In2SnSTe2 (P3m1)

In2SnSTe2 was built from In2GeSTe2 (P3m1; itself made from InTe by substitution) by replacing Ge by Sn.

Method
Structure relaxed by r2SCAN in our DFT code. Relaxed separately: the hybrid HSE06 (our DFT code), PBEsol (our DFT code) and the machine-learned potential SevenNet-0.

Computing times, on virtual CPUs of a shared AMD EPYC server
Method | k-points | One run
r2SCAN (our DFT code) | 10×10×4 | 62 s on 1 CPU
r2SCAN (VASP) | 10×10×4 | not given
PBEsol (our DFT code) | 10×10×4 | 38 s on 1 CPU
r2SCAN+rVV10 (VASP) | 10×10×4 | not given
HSE06 (our DFT code) | 8×8×3 | 61 s on 4 CPUs
SevenNet-0 | n/a | under 1 s on 1 CPU
One run is the wall time to compute the 6-atom cell from scratch, at fixed geometry with those k-points, plus any analysis of its bands, orbitals and charges, which differs between methods.

The formation energy's elemental references include the S8 molecule. HSE06 tends to make a metal's bands too wide and its moments too large, so a GGA is often nearer to measurement. The density of states is a broadened average over interpolated bands, and can be 20% or more from the value at the Fermi level itself.

Structure
{"space_group": "P3m1 (No. 156)", "abc_angstrom": [4.328, 4.328, 10.617], "angles": [90, 90, 120], "sites": [["S", "1c", 0.6667, 0.3333, 0.8428], ["Sn", "1a", 0, 0, 0.9744], ["In", "1c", 0.6667, 0.3333, 0.3349], ["In", "1b", 0.3333, 0.6667, 0.6888], ["Te", "1b", 0.3333, 0.6667, 0.1678], ["Te", "1a", 0, 0, 0.4913]]}

Stability
At 0 K, r2SCAN finds no imaginary vibration at the zone centre, though SevenNet-0 finds a vibration that is very soft or unstable.

Properties
Property | r2SCAN | HSE06 | PBEsol | SevenNet-0
Formation energy (eV/atom) | −0.361 | −0.316 | −0.309 | −0.345
Volume per atom (Å³) | 28.70 | 29.34 | 27.32 | 29.38
Bulk modulus (GPa) | n/a | 31 | 43 | n/a
Density of states at E_F (states/eV per atom) | 0.26 | 0.06 | 0.47 | n/a
Shear modulus (GPa) | n/a | 13 | 12 | n/a
Debye temperature from elasticity (K) | n/a | 160 | 154 | n/a
Highest phonon at Γ (cm⁻¹) | 172 | 186 | 161 | 153

It has no band gap in r2SCAN. It has none in HSE06 either.